Tetragonal Zn3AgCu2 from first principles

Zn3AgCu2 was modelled from Pd3AgCu2 (P4/mmm) by replacing Pd by Zn.

We optimised the atoms and lattice with plane-wave r2SCAN, keeping the symmetry. For comparison we relaxed it with the hybrid HSE06.

Computing times, on virtual CPUs of a shared Intel Xeon server
Method | k-points | One run
r2SCAN | 12×12×4 | 76 s on 1 CPU
r2SCAN+SOC | 12×12×4 | 92 s on 4 CPUs
HSE06 | 10×10×3 | 44 s on 4 CPUs
HISS+SOC | 10×10×3 | 3 min on 12 CPUs
One run is the wall time to compute the 6-atom cell from scratch, at fixed geometry with those k-points, plus any analysis of its bands, orbitals and charges, which differs between methods.

The plasma energy is the unscreened one, from the bands' slopes on the Fermi surface, which was sampled on a fine grid of its own, and not on the k-mesh. It is not the plasmon's energy, which is shifted by transitions between bands. Among metals that have been measured, Drude fits to optical data mostly come within 10% of such values for simple and noble metals. They are up to about 40% lower for transition metals and their compounds, and lower still for strongly correlated ones. The mean over directions is a root mean square. The resistivity is only the part that phonons cause in a perfect, ordered crystal, by the Boltzmann equation with harmonic phonons and no thermal expansion. In tests, half of 74 compounds measured 1.1 to 2 times r2SCAN's value, or 1.2 to 2.1 times PBEsol's, in part from their defects. A quarter measured more, carbides often several times as much, and a few about a third less than was computed. The mean over directions is the inverse of the mean conductivity, and is near a polycrystal's value. HSE06 tends to make a metal's bands too wide and its moments too large, so a GGA is often nearer to measurement.

The crystal is tetragonal (P4/mmm). Its primitive cell in POSCAR format:
Zn3AgCu2
1.0
2.8358 0 0
0 2.8358 0
0 0 10.0574
Cu Zn Ag
2 3 1
Direct
0.5 0.5 0.1534
0.5 0.5 0.8466
0 0 0
0 0 0.3083
0 0 0.6917
0.5 0.5 0.5

Formation energy (eV/atom): r2SCAN gives −0.077, HSE06 gives −0.105
Volume per atom (Å³): r2SCAN gives 13.48, HSE06 gives 14.02
Resistivity from phonons at 300 K (mean over directions), in μΩ cm: r2SCAN gives 4.90
Drude plasma energy (mean over directions), in eV: r2SCAN gives 9.22

It has no band gap in r2SCAN. It has none in HSE06 or HISS+SOC either.

At 0 K, r2SCAN finds no imaginary vibration in a supercell of 192 atoms.